Relaxed structures: NbWMo6

One point defect at a time was put into NbWMo6: Nb vacancy; Mo-on-Nb antisite; W vacancy. The perfect cell has 32 atoms. Its lattice was held, and the atoms relaxed.

NbWMo6 (P4/mmm), relaxed in r2SCAN+SOC:
{"group": "P4/mmm", "cell": {"a": 4.483, "c": 6.339}, "sites": [["Mo", "1b", 0, 0, 0.5], ["Mo", "1c", 0.5, 0.5, 0], ["Mo", "4i", 0, 0.5, 0.2521], ["Nb", "1a", 0, 0, 0], ["W", "1d", 0.5, 0.5, 0.5]]}

A neutral Nb vacancy in NbWMo6 (P4/mmm), 32-atom cell, relaxed in r2SCAN:
{"group": "I4/mmm", "cell": {"a": 8.963, "c": 12.679}, "sites": [["Mo", "4d", 0, 0.5, 0.25], ["Mo", "4e", 0, 0, 0.2474], ["Mo", "8h", 0.2469, 0.2469, 0], ["Mo", "16n", 0, 0.2469, 0.1246], ["Mo", "16n", 0, 0.2504, 0.3736], ["Nb", "2b", 0, 0, 0.5], ["Nb", "4c", 0, 0.5, 0], ["W", "8f", 0.25, 0.25, 0.25]]}

A neutral Nb vacancy in NbWMo6 (P4/mmm), 32-atom cell, relaxed in PBEsol:
{"group": "I4/mmm", "cell": {"a": 8.903, "c": 12.599}, "sites": [["Mo", "4d", 0, 0.5, 0.25], ["Mo", "4e", 0, 0, 0.2475], ["Mo", "8h", 0.247, 0.247, 0], ["Mo", "16n", 0, 0.2468, 0.1244], ["Mo", "16n", 0, 0.2503, 0.3739], ["Nb", "2b", 0, 0, 0.5], ["Nb", "4c", 0, 0.5, 0], ["W", "8f", 0.25, 0.25, 0.25]]}

A neutral Nb vacancy in NbWMo6 (P4/mmm), 32-atom cell, relaxed in r2SCAN+SOC:
{"group": "I4/mmm", "cell": {"a": 8.965, "c": 12.679}, "sites": [["Mo", "4d", 0, 0.5, 0.25], ["Mo", "4e", 0, 0, 0.2474], ["Mo", "8h", 0.2469, 0.2469, 0], ["Mo", "16n", 0, 0.2468, 0.1246], ["Mo", "16n", 0, 0.2504, 0.3736], ["Nb", "2b", 0, 0, 0.5], ["Nb", "4c", 0, 0.5, 0], ["W", "8f", 0.25, 0.25, 0.25]]}

A neutral Mo-on-Nb antisite in NbWMo6 (P4/mmm), 32-atom cell, relaxed in r2SCAN:
{"group": "I4/mmm", "cell": {"a": 8.963, "c": 12.679}, "sites": [["Mo", "2a", 0, 0, 0], ["Mo", "4d", 0, 0.5, 0.25], ["Mo", "4e", 0, 0, 0.2493], ["Mo", "8h", 0.2494, 0.2494, 0], ["Mo", "16n", 0, 0.2482, 0.1251], ["Mo", "16n", 0, 0.2507, 0.3736], ["Nb", "2b", 0, 0, 0.5], ["Nb", "4c", 0, 0.5, 0], ["W", "8f", 0.25, 0.25, 0.25]]}

A neutral Mo-on-Nb antisite in NbWMo6 (P4/mmm), 32-atom cell, relaxed in PBEsol:
{"group": "I4/mmm", "cell": {"a": 8.903, "c": 12.599}, "sites": [["Mo", "2a", 0, 0, 0], ["Mo", "4d", 0, 0.5, 0.25], ["Mo", "4e", 0, 0, 0.2493], ["Mo", "8h", 0.2493, 0.2493, 0], ["Mo", "16n", 0, 0.2484, 0.125], ["Mo", "16n", 0, 0.2506, 0.3738], ["Nb", "2b", 0, 0, 0.5], ["Nb", "4c", 0, 0.5, 0], ["W", "8f", 0.25, 0.25, 0.25]]}

A neutral Mo-on-Nb antisite in NbWMo6 (P4/mmm), 32-atom cell, relaxed in r2SCAN+SOC:
{"group": "I4/mmm", "cell": {"a": 8.965, "c": 12.679}, "sites": [["Mo", "2a", 0, 0, 0], ["Mo", "4d", 0, 0.5, 0.25], ["Mo", "4e", 0, 0, 0.2493], ["Mo", "8h", 0.2493, 0.2493, 0], ["Mo", "16n", 0, 0.2482, 0.1251], ["Mo", "16n", 0, 0.2507, 0.3736], ["Nb", "2b", 0, 0, 0.5], ["Nb", "4c", 0, 0.5, 0], ["W", "8f", 0.25, 0.25, 0.25]]}

A neutral W vacancy in NbWMo6 (P4/mmm), 32-atom cell, relaxed in r2SCAN:
{"group": "I4/mmm", "cell": {"a": 8.963, "c": 12.679}, "sites": [["Mo", "4d", 0, 0.5, 0.25], ["Mo", "4e", 0, 0, 0.2525], ["Mo", "8h", 0.2481, 0.2481, 0.5], ["Mo", "16n", 0, 0.248, 0.3772], ["Mo", "16n", 0, 0.2502, 0.1239], ["Nb", "8f", 0.25, 0.25, 0.25], ["W", "2a", 0, 0, 0], ["W", "4c", 0, 0.5, 0]]}

A neutral W vacancy in NbWMo6 (P4/mmm), 32-atom cell, relaxed in PBEsol:
{"group": "I4/mmm", "cell": {"a": 8.903, "c": 12.599}, "sites": [["Mo", "4d", 0, 0.5, 0.25], ["Mo", "4e", 0, 0, 0.2524], ["Mo", "8h", 0.2482, 0.2482, 0.5], ["Mo", "16n", 0, 0.2478, 0.3772], ["Mo", "16n", 0, 0.2501, 0.124], ["Nb", "8f", 0.25, 0.25, 0.25], ["W", "2a", 0, 0, 0], ["W", "4c", 0, 0.5, 0]]}

A neutral W vacancy in NbWMo6 (P4/mmm), 32-atom cell, relaxed in r2SCAN+SOC:
{"group": "I4/mmm", "cell": {"a": 8.965, "c": 12.679}, "sites": [["Mo", "4d", 0, 0.5, 0.25], ["Mo", "4e", 0, 0, 0.2524], ["Mo", "8h", 0.2482, 0.2482, 0.5], ["Mo", "16n", 0, 0.248, 0.3773], ["Mo", "16n", 0, 0.2502, 0.1239], ["Nb", "8f", 0.25, 0.25, 0.25], ["W", "2a", 0, 0, 0], ["W", "4c", 0, 0.5, 0]]}
